Trigonal In4ScBAs5N from first principles

In4ScBAs5N was derived from In4GaAlN6 (P3m1; itself made from InN by substitution) by replacing Ga by Sc, then replacing 83.3% of the N by As in an ordered pattern, then replacing Al by B.

The geometry is from PBEsol (420 eV cutoff) under symmetry constraints. Values from the machine-learned potential PET-OMat-S follow a separate relaxation.

Computing times, on virtual CPUs of a shared Intel Xeon (Granite Rapids) server
Method | k-points | One run
PBEsol | 10×10×2 | 2.6 min on 2 CPUs
PET-OMat-S | n/a | under 1 s on 1 CPU
One run is the wall time to compute the 12-atom cell from scratch, at fixed geometry with those k-points, plus any analysis of its bands, orbitals and charges, which differs between methods.

A machine-learned potential finds that this structure, once disturbed, distorts and gains at least 115 meV per atom.

The crystal is trigonal (P3m1). Its primitive cell in POSCAR format:
In4ScBAs5N
1.0
4.0454 0 0
-2.0227 3.5034 0
0 0 20.1491
As N B Sc In
5 1 1 1 4
Direct
0.6667 0.3333 0.3105
0.3333 0.6667 0.1262
0.3333 0.6667 0.4934
0.6667 0.3333 0.9424
0.3333 0.6667 0.7619
0.6667 0.3333 0.6064
0.6667 0.3333 0.534
0.3333 0.6667 0.9957
0.6667 0.3333 0.1809
0.3333 0.6667 0.3632
0.6667 0.3333 0.8134
0.3333 0.6667 0.632

Sc has 4 As at 2.57 to 2.63 Å; B has 3 As at 2.48 and 1 N at 1.46 Å.

Formation energy (eV/atom): PBEsol gives −0.045, PET-OMat-S gives −0.082
Volume per atom (Å³): PBEsol gives 23.80, PET-OMat-S gives 25.04

It has no band gap in PBEsol.

At 0 K, PET-OMat-S finds it unstable, with imaginary vibration at the zone centre (down to 136i cm⁻¹).